Relaxed structures: AlGaNP

In AlGaNP, one P atom in 7 was replaced by Si or Se. All runs used one cell of 28 atoms, in which the atoms and the lattice relaxed.

AlGaNP (R3m), relaxed in PBEsol:
{"group": "R3m", "cell": {"a": 3.507, "c": 17.396}, "sites": [["Al", "3a", 0, 0, 0.1105], ["Ga", "3a", 0, 0, 0.6355], ["N", "3a", 0, 0, 0.0021], ["P", "3a", 0, 0, 0.5019]]}

Si substituting for P in AlGaNP (R3m), 1 in 7, spin-polarized, relaxed in PBEsol:
{"group": "R3", "cell": {"a": 9.198, "c": 17.718}, "sites": [["Al", "3a", 0, 0, 0.966], ["Al", "9b", 0.0511, 0.809, 0.6344], ["Al", "9b", 0.1429, 0.43, 0.9627], ["Ga", "3a", 0, 0, 0.4964], ["Ga", "9b", 0.0477, 0.8085, 0.1596], ["Ga", "9b", 0.1443, 0.4281, 0.4926], ["N", "3a", 0, 0, 0.8593], ["N", "9b", 0.0486, 0.8065, 0.5284], ["N", "9b", 0.1408, 0.4264, 0.8568], ["P", "9b", 0.0529, 0.8127, 0.027], ["P", "9b", 0.1442, 0.4261, 0.3599], ["Si", "3a", 0, 0, 0.3644]]}

Se substituting for P in AlGaNP (R3m), 1 in 7, relaxed in PBEsol:
{"group": "R3", "cell": {"a": 9.331, "c": 17.486}, "sites": [["Al", "3a", 0, 0, 0.462], ["Al", "9b", 0.0499, 0.2492, 0.1302], ["Al", "9b", 0.1428, 0.7162, 0.4614], ["Ga", "3a", 0, 0, 0.9259], ["Ga", "9b", 0.0475, 0.2373, 0.6024], ["Ga", "9b", 0.1438, 0.7154, 0.9351], ["N", "3a", 0, 0, 0.5698], ["N", "9b", 0.0481, 0.2374, 0.2367], ["N", "9b", 0.1436, 0.7142, 0.5694], ["P", "9b", 0.0496, 0.2379, 0.7365], ["P", "9b", 0.143, 0.714, 0.0694], ["Se", "3a", 0, 0, 0.0693]]}
